Relaxed structures: LaBi2Sb

In LaBi2Sb, a fraction x of the Sb atoms was replaced by As. Every composition used one cell of 12 atoms with 3 of these sites, and the atoms and the lattice relaxed.

LaBi2Sb (C2/m), relaxed in PBEsol (our DFT code):
{"group": "C2/m", "cell": {"a": 6.734, "b": 6.746, "c": 5.132, "beta": 90.13}, "sites": [["Bi", "4f", 0.25, 0.25, 0.5], ["La", "2a", 0, 0, 0], ["Sb", "2b", 0, 0.5, 0]]}

LaBi2Sb (started in C2/m), relaxed in HISS (our DFT code):
{"group": "Cmmm", "cell": {"a": 6.725, "b": 6.736, "c": 5.311}, "sites": [["Bi", "4f", 0.25, 0.25, 0.5], ["La", "2a", 0, 0, 0], ["Sb", "2b", 0, 0.5, 0]]}

LaBi2Sb (C2/m), relaxed in HSE06 (our DFT code):
{"group": "C2/m", "cell": {"a": 6.75, "b": 6.76, "c": 5.275, "beta": 90.09}, "sites": [["Bi", "4f", 0.25, 0.25, 0.5], ["La", "2a", 0, 0, 0], ["Sb", "2b", 0, 0.5, 0]]}

LaBi2Sb (C2/m), relaxed in LDA (CP2K):
{"group": "C2/m", "cell": {"a": 6.704, "b": 6.705, "c": 5.169, "beta": 90.03}, "sites": [["Bi", "4f", 0.25, 0.25, 0.5], ["La", "2a", 0, 0, 0], ["Sb", "2b", 0, 0.5, 0]]}

La3Bi6Sb2As (C2/m), relaxed in r2SCAN (our DFT code):
{"group": "C2/m", "cell": {"a": 12.634, "b": 6.694, "c": 8.55, "beta": 96.48}, "sites": [["As", "2d", 0, 0.5, 0.5], ["Bi", "4f", 0.25, 0.25, 0.5], ["Bi", "8j", 0.088, 0.2508, 0.1661], ["La", "2c", 0, 0, 0.5], ["La", "4i", 0.1549, 0.5, 0.8079], ["Sb", "4i", 0.165, 0, 0.8433]]}

La3Bi6Sb2As (C2/m), relaxed in HISS (our DFT code):
{"group": "C2/m", "cell": {"a": 12.589, "b": 6.643, "c": 8.515, "beta": 96.6}, "sites": [["As", "2d", 0, 0.5, 0.5], ["Bi", "4f", 0.25, 0.25, 0.5], ["Bi", "8j", 0.0881, 0.2511, 0.1659], ["La", "2c", 0, 0, 0.5], ["La", "4i", 0.1547, 0.5, 0.806], ["Sb", "4i", 0.165, 0, 0.8449]]}

La3Bi6Sb2As (C2/m), relaxed in HSE06 (our DFT code):
{"group": "C2/m", "cell": {"a": 12.551, "b": 6.661, "c": 8.524, "beta": 96.3}, "sites": [["As", "2d", 0, 0.5, 0.5], ["Bi", "4f", 0.25, 0.25, 0.5], ["Bi", "8j", 0.0879, 0.2511, 0.166], ["La", "2c", 0, 0, 0.5], ["La", "4i", 0.155, 0.5, 0.8058], ["Sb", "4i", 0.1653, 0, 0.8439]]}

La3Bi6Sb2As (C2/m), relaxed in LDA (CP2K):
{"group": "C2/m", "cell": {"a": 12.297, "b": 6.618, "c": 8.426, "beta": 95.4}, "sites": [["As", "2d", 0, 0.5, 0.5], ["Bi", "4f", 0.25, 0.25, 0.5], ["Bi", "8j", 0.0884, 0.2505, 0.1665], ["La", "2c", 0, 0, 0.5], ["La", "4i", 0.154, 0.5, 0.8068], ["Sb", "4i", 0.1656, 0, 0.8424]]}

La3Bi6SbAs2 (C2/m), relaxed in LDA (CP2K):
{"group": "C2/m", "cell": {"a": 12.264, "b": 6.54, "c": 8.347, "beta": 96.58}, "sites": [["As", "4i", 0.1675, 0, 0.8268], ["Bi", "4f", 0.25, 0.25, 0.5], ["Bi", "8j", 0.0809, 0.2486, 0.1664], ["La", "2c", 0, 0, 0.5], ["La", "4i", 0.1741, 0.5, 0.8504], ["Sb", "2d", 0, 0.5, 0.5]]}

LaBi2As (C2/m), relaxed in PBEsol (our DFT code):
{"group": "C2/m", "cell": {"a": 6.472, "b": 6.5, "c": 5.168, "beta": 90.07}, "sites": [["As", "2b", 0, 0.5, 0], ["Bi", "4f", 0.25, 0.25, 0.5], ["La", "2a", 0, 0, 0]]}

LaBi2As (C2/m), relaxed in SOGGA11 (VASP):
{"group": "C2/m", "cell": {"a": 6.473, "b": 6.511, "c": 5.215, "beta": 90.14}, "sites": [["As", "2b", 0, 0.5, 0], ["Bi", "4f", 0.25, 0.25, 0.5], ["La", "2a", 0, 0, 0]]}
